Relaxed structures: MnFe3PtNi3

In MnFe3PtNi3, every Pt atom was replaced by Co or Pd. Each began in the structure of MnFe3PtNi3, and the atoms and the lattice relaxed within its symmetry.

MnFe3PtNi3 (Imm2), spin-polarized, relaxed in PBEsol (Quantum ESPRESSO):
{"group": "Imm2", "cell": {"a": 3.58, "b": 3.591, "c": 14.352}, "sites": [["Fe", "2b", 0, 0.5, 0.4944], ["Fe", "2b", 0, 0.5, 0.7556], ["Fe", "2b", 0, 0.5, 0.9955], ["Mn", "2b", 0, 0.5, 0.2544], ["Ni", "2a", 0, 0, 0.1235], ["Ni", "2a", 0, 0, 0.3754], ["Ni", "2a", 0, 0, 0.8762], ["Pt", "2a", 0, 0, 0.625]]}

MnFe3CoNi3 (Imm2), held on the lattice of MnFe3PtNi3, spin-polarized, relaxed in PBEsol (Quantum ESPRESSO):
{"group": "Imm2", "cell": {"a": 3.58, "b": 3.591, "c": 14.351}, "sites": [["Co", "2b", 0, 0.5, 0.6233], ["Fe", "2a", 0, 0, 0.0015], ["Fe", "2a", 0, 0, 0.4997], ["Fe", "2a", 0, 0, 0.7485], ["Mn", "2a", 0, 0, 0.2503], ["Ni", "2b", 0, 0.5, 0.124], ["Ni", "2b", 0, 0.5, 0.3761], ["Ni", "2b", 0, 0.5, 0.8767]]}
